Monoclinic CuPd4Se from first principles

CuPd4Se was modelled from Pd5Te (C2/m) by replacing 20% of the Pd by Pt in an ordered pattern, then replacing Te by Se, then replacing Pt by Cu.

r2SCAN: meta-GGA DFT (our DFT code), gave the structure
HSE06: hybrid DFT (our DFT code), at the r2SCAN geometry
PBEsol: plane-wave DFT (our DFT code), relaxed for itself
MACE-MPA-0: machine-learned potential, relaxed for itself

Computing times, on virtual CPUs of a shared AMD EPYC server
Method | k-points | One run
r2SCAN (our DFT code) | 11×11×9 | 2.4 min on 1 CPU
r2SCAN (VASP) | 11×11×9 | not given
PBEsol (our DFT code) | 11×11×9 | 81 s on 1 CPU
TM (VASP) | 11×11×9 | not given
r2SCAN (our DFT code, second run) | 11×11×9 | 1.7 min on 2 CPUs
HSE06 (our DFT code) | 9×9×7 | 48 s on 8 CPUs
MACE-MPA-0 | n/a | under 1 s on 1 CPU
PBEsol+DMFT (w2dynamics) | 10×10×10 | not given
One run is the wall time to compute the 6-atom cell from scratch, at fixed geometry with those k-points, plus any analysis of its bands, orbitals and charges, which differs between methods. DMFT's k-points and times are for primitive cells, which can have fewer atoms, and one run covers its bands and all the iterations of its loop.

HSE06 tends to make a metal's bands too wide and its moments too large, so a GGA is often nearer to measurement. The density of states is a broadened average over interpolated bands, and can be 20% or more from the value at the Fermi level itself.

Property | r2SCAN | HSE06 | PBEsol | MACE-MPA-0
Formation energy (eV/atom) | −0.086 | n/a | −0.096 | −0.099
Volume per atom (Å³) | 14.94 | n/a | 14.51 | 15.31
Bulk modulus (GPa) | n/a | n/a | 169 | 125
Density of states at E_F (states/eV per atom) | 0.56 | 0.38 | 0.62 | n/a
Shear modulus (GPa) | n/a | n/a | 36 | 29
Debye temperature from elasticity (K) | n/a | n/a | 253 | 228
Highest phonon at Γ (cm⁻¹) | n/a | n/a | 213 | 178

It has no band gap in r2SCAN, and the states at the Fermi level are mainly Pd d. It has none in HSE06 either. Dynamical mean-field theory (PBEsol+DMFT in w2dynamics; U = 5.1 eV and J = 0.7 eV on Pd d; a static U of 3 eV on Se p) describes the paramagnet at 600 K. Such results depend on U and J, and some true Mott insulators stay metals. The paramagnet is a Fermi liquid. It has a mass enhancement of 1.1 and no large unscreened d moment.

At 0 K, PBEsol finds a vibration that is very soft or unstable.

The crystal is monoclinic (C2/m). Its primitive cell in POSCAR format:
CuPd4Se
1.0
4.6613 -2.1671 -0.2583
4.6613 2.1671 -0.2583
-3.2484 0 4.6176
Cu Pd Se
1 4 1
Direct
0 0 0
0.3222 0.3222 0.6913
0.6778 0.6778 0.3087
0.3441 0.3441 0.1991
0.6559 0.6559 0.8009
0 0 0.5